Relaxed structures: NbCo2

In NbCo2, one Nb atom in 8 was replaced by Li or Ir. All runs used one cell of 24 atoms, in which the atoms and the lattice relaxed.

Li substituting for Nb in NbCo2 (Fd-3m), 1 in 8, spin-polarized, relaxed in PBEsol (GPAW):
{"group": "P-43m", "cell": {"a": 6.625}, "sites": [["Co", "4e", 0.1243, 0.1243, 0.8757], ["Co", "12i", 0.1238, 0.3732, 0.6268], ["Li", "1b", 0.5, 0.5, 0.5], ["Nb", "3d", 0, 0, 0.5], ["Nb", "4e", 0.2615, 0.2615, 0.2615]]}

Ir substituting for Nb in NbCo2 (Fd-3m), 1 in 8, spin-polarized, relaxed in PBEsol (GPAW):
{"group": "P-43m", "cell": {"a": 6.633}, "sites": [["Co", "4e", 0.1233, 0.1233, 0.8767], ["Co", "12i", 0.1247, 0.3731, 0.6269], ["Ir", "1b", 0.5, 0.5, 0.5], ["Nb", "3d", 0, 0, 0.5], ["Nb", "4e", 0.2626, 0.2626, 0.2626]]}
